Relaxed structures: Ta2VO6

Biaxial strain was applied to Ta2VO6 in the (100) plane. Positive strain is tensile. The atoms and the rest of the lattice relaxed, so that the only stress is the imposed one.

Ta2VO6 (P42/mnm), spin-polarized, not the ground state, relaxed in mBEEF (VASP):
{"group": "P4_2/mnm", "cell": {"a": 4.787, "c": 9.086}, "sites": [["O", "4f", 0.1868, 0.8132, 0.5], ["O", "8j", 0.2049, 0.7951, 0.1764], ["Ta", "4e", 0, 0, 0.33], ["V", "2a", 0, 0, 0]]}

Ta2VO6 (P42/mnm), -1% biaxial strain in the (100) plane, spin-polarized, not the ground state, relaxed in r2SCAN (VASP):
{"group": "Pnnm", "cell": {"a": 4.731, "b": 4.838, "c": 9.034}, "sites": [["O", "4g", 0.1949, 0.8158, 0.5], ["O", "8h", 0.209, 0.7995, 0.1739], ["Ta", "4e", 0, 0, 0.3298], ["V", "2a", 0, 0, 0]]}

Ta2VO6 (P42/mnm), -1% biaxial strain in the (100) plane, spin-polarized, not the ground state, relaxed in PBEsol (VASP):
{"group": "Pnnm", "cell": {"a": 4.717, "b": 4.823, "c": 8.891}, "sites": [["O", "4g", 0.2005, 0.8095, 0.5], ["O", "8h", 0.208, 0.8, 0.1688], ["Ta", "4e", 0, 0, 0.3294], ["V", "2a", 0, 0, 0]]}

Ta2VO6 (P42/mnm), -1% biaxial strain in the (100) plane, spin-polarized, not the ground state, relaxed in mBEEF (VASP):
{"group": "Pnnm", "cell": {"a": 4.739, "b": 4.84, "c": 8.996}, "sites": [["O", "4g", 0.1922, 0.8171, 0.5], ["O", "8h", 0.2091, 0.7982, 0.1756], ["Ta", "4e", 0, 0, 0.3295], ["V", "2a", 0, 0, 0]]}

Ta2VO6 (P42/mnm), +1% biaxial strain in the (100) plane, spin-polarized, not the ground state, relaxed in r2SCAN (VASP):
{"group": "Pnnm", "cell": {"a": 4.72, "b": 4.827, "c": 9.217}, "sites": [["O", "4g", 0.1928, 0.8165, 0.5], ["O", "8h", 0.2072, 0.7998, 0.1756], ["Ta", "4e", 0, 0, 0.3308], ["V", "2a", 0, 0, 0]]}

Ta2VO6 (P42/mnm), +1% biaxial strain in the (100) plane, spin-polarized, not the ground state, relaxed in PBEsol (VASP):
{"group": "Pnnm", "cell": {"a": 4.705, "b": 4.812, "c": 9.071}, "sites": [["O", "4g", 0.1976, 0.8121, 0.5], ["O", "8h", 0.2062, 0.8014, 0.1708], ["Ta", "4e", 0, 0, 0.3301], ["V", "2a", 0, 0, 0]]}

Ta2VO6 (P42/mnm), +1% biaxial strain in the (100) plane, spin-polarized, not the ground state, relaxed in mBEEF (VASP):
{"group": "Pnnm", "cell": {"a": 4.731, "b": 4.835, "c": 9.178}, "sites": [["O", "4g", 0.1903, 0.818, 0.5], ["O", "8h", 0.2076, 0.7985, 0.1772], ["Ta", "4e", 0, 0, 0.3305], ["V", "2a", 0, 0, 0]]}

Ta2VO6 (P42/mnm), +2% biaxial strain in the (100) plane, spin-polarized, not the ground state, relaxed in r2SCAN (VASP):
{"group": "Pnnm", "cell": {"a": 4.66, "b": 4.875, "c": 9.308}, "sites": [["O", "4g", 0.1963, 0.821, 0.5], ["O", "8h", 0.2096, 0.8027, 0.1764], ["Ta", "4e", 0, 0, 0.3313], ["V", "2a", 0, 0, 0]]}

Ta2VO6 (P42/mnm), +2% biaxial strain in the (100) plane, spin-polarized, not the ground state, relaxed in PBEsol (VASP):
{"group": "Pnnm", "cell": {"a": 4.642, "b": 4.86, "c": 9.161}, "sites": [["O", "4g", 0.201, 0.8169, 0.5], ["O", "8h", 0.2086, 0.8049, 0.1717], ["Ta", "4e", 0, 0, 0.3305], ["V", "2a", 0, 0, 0]]}

Ta2VO6 (P42/mnm), +2% biaxial strain in the (100) plane, spin-polarized, not the ground state, relaxed in mBEEF (VASP):
{"group": "Pnnm", "cell": {"a": 4.672, "b": 4.882, "c": 9.269}, "sites": [["O", "4g", 0.1935, 0.8223, 0.5], ["O", "8h", 0.2098, 0.8012, 0.178], ["Ta", "4e", 0, 0, 0.3309], ["V", "2a", 0, 0, 0]]}

Ta2VO6 (P42/mnm), +2% biaxial strain in the (100) plane, other dimensions held, spin-polarized, not the ground state, relaxed in r2SCAN (VASP):
{"group": "Pnnm", "cell": {"a": 4.779, "b": 4.875, "c": 9.308}, "sites": [["O", "4g", 0.1889, 0.8177, 0.5], ["O", "8h", 0.2063, 0.798, 0.1776], ["Ta", "4e", 0, 0, 0.3306], ["V", "2a", 0, 0, 0]]}

Ta2VO6 (P42/mnm), +2% biaxial strain in the (100) plane, other dimensions held, spin-polarized, not the ground state, relaxed in PBEsol (VASP):
{"group": "Pnnm", "cell": {"a": 4.765, "b": 4.86, "c": 9.161}, "sites": [["O", "4g", 0.1932, 0.8135, 0.5], ["O", "8h", 0.2049, 0.7997, 0.1729], ["Ta", "4e", 0, 0, 0.3299], ["V", "2a", 0, 0, 0]]}

Ta2VO6 (P42/mnm), +2% biaxial strain in the (100) plane, other dimensions held, spin-polarized, not the ground state, relaxed in mBEEF (VASP):
{"group": "Pnnm", "cell": {"a": 4.787, "b": 4.882, "c": 9.269}, "sites": [["O", "4g", 0.1867, 0.8194, 0.5], ["O", "8h", 0.2069, 0.7974, 0.1791], ["Ta", "4e", 0, 0, 0.3302], ["V", "2a", 0, 0, 0]]}
